Relaxed structures: RhPd2Cu9

One point defect at a time was put into RhPd2Cu9: Cu vacancy (site 3 of 4); Rh vacancy. The perfect cell has 48 atoms. Its lattice was held, and the atoms relaxed.

RhPd2Cu9 (P4/mmm), relaxed in r2SCAN:
{"group": "P4/mmm", "cell": {"a": 3.661, "c": 11.026}, "sites": [["Cu", "1c", 0.5, 0.5, 0], ["Cu", "2e", 0, 0.5, 0.5], ["Cu", "2h", 0.5, 0.5, 0.3328], ["Cu", "4i", 0, 0.5, 0.165], ["Pd", "2g", 0, 0, 0.3327], ["Rh", "1a", 0, 0, 0]]}

RhPd2Cu9 (P4/mmm), relaxed in PBEsol:
{"group": "P4/mmm", "cell": {"a": 3.644, "c": 10.969}, "sites": [["Cu", "1c", 0.5, 0.5, 0], ["Cu", "2e", 0, 0.5, 0.5], ["Cu", "2h", 0.5, 0.5, 0.3329], ["Cu", "4i", 0, 0.5, 0.1652], ["Pd", "2g", 0, 0, 0.3328], ["Rh", "1a", 0, 0, 0]]}

A neutral Cu vacancy (site 3 of 4) in RhPd2Cu9 (P4/mmm), 48-atom cell, relaxed in r2SCAN:
{"group": "I4mm", "cell": {"a": 7.321, "c": 22.052}, "sites": [["Cu", "2a", 0, 0, 0.0827], ["Cu", "2a", 0, 0, 0.2505], ["Cu", "2a", 0, 0, 0.583], ["Cu", "2a", 0, 0, 0.7509], ["Cu", "2a", 0, 0, 0.9164], ["Cu", "4b", 0, 0.5, 0.0838], ["Cu", "4b", 0, 0.5, 0.2497], ["Cu", "4b", 0, 0.5, 0.4164], ["Cu", "8d", 0, 0.2494, 0.1678], ["Cu", "8d", 0, 0.2495, 0.6672], ["Cu", "8d", 0, 0.2502, 0.5007], ["Cu", "8d", 0, 0.2504, 0.3317], ["Cu", "8d", 0, 0.2509, 0.9987], ["Cu", "8d", 0, 0.2512, 0.8339], ["Pd", "8c", 0.2424, 0.2424, 0.4164], ["Pd", "8c", 0.249, 0.249, 0.0834], ["Rh", "8c", 0.2488, 0.2488, 0.7503]]}

A neutral Cu vacancy (site 3 of 4) in RhPd2Cu9 (P4/mmm), 48-atom cell, relaxed in PBEsol:
{"group": "I4mm", "cell": {"a": 7.288, "c": 21.938}, "sites": [["Cu", "2a", 0, 0, 0.0826], ["Cu", "2a", 0, 0, 0.2503], ["Cu", "2a", 0, 0, 0.5831], ["Cu", "2a", 0, 0, 0.7509], ["Cu", "2a", 0, 0, 0.9164], ["Cu", "4b", 0, 0.5, 0.0837], ["Cu", "4b", 0, 0.5, 0.2498], ["Cu", "4b", 0, 0.5, 0.4165], ["Cu", "8d", 0, 0.2495, 0.1677], ["Cu", "8d", 0, 0.2496, 0.6671], ["Cu", "8d", 0, 0.2497, 0.5006], ["Cu", "8d", 0, 0.2499, 0.3319], ["Cu", "8d", 0, 0.2509, 0.9987], ["Cu", "8d", 0, 0.2512, 0.834], ["Pd", "8c", 0.2424, 0.2424, 0.4164], ["Pd", "8c", 0.249, 0.249, 0.0834], ["Rh", "8c", 0.2488, 0.2488, 0.7503]]}

A neutral Rh vacancy in RhPd2Cu9 (P4/mmm), 48-atom cell, relaxed in r2SCAN:
{"group": "I4/mmm", "cell": {"a": 7.321, "c": 22.052}, "sites": [["Cu", "8h", 0.2476, 0.2476, 0], ["Cu", "16m", 0.2495, 0.2495, 0.1655], ["Cu", "16n", 0, 0.2453, 0.0803], ["Cu", "16n", 0, 0.2504, 0.2498], ["Cu", "16n", 0, 0.2507, 0.418], ["Pd", "4e", 0, 0, 0.1653], ["Pd", "4e", 0, 0, 0.3335], ["Pd", "8g", 0, 0.5, 0.1656], ["Rh", "2b", 0, 0, 0.5], ["Rh", "4c", 0, 0.5, 0]]}

A neutral Rh vacancy in RhPd2Cu9 (P4/mmm), 48-atom cell, relaxed in PBEsol:
{"group": "I4/mmm", "cell": {"a": 7.288, "c": 21.938}, "sites": [["Cu", "8h", 0.2473, 0.2473, 0], ["Cu", "16m", 0.2495, 0.2495, 0.1656], ["Cu", "16n", 0, 0.2453, 0.0804], ["Cu", "16n", 0, 0.2504, 0.2498], ["Cu", "16n", 0, 0.2507, 0.4179], ["Pd", "4e", 0, 0, 0.1655], ["Pd", "4e", 0, 0, 0.3336], ["Pd", "8g", 0, 0.5, 0.1656], ["Rh", "2b", 0, 0, 0.5], ["Rh", "4c", 0, 0.5, 0]]}
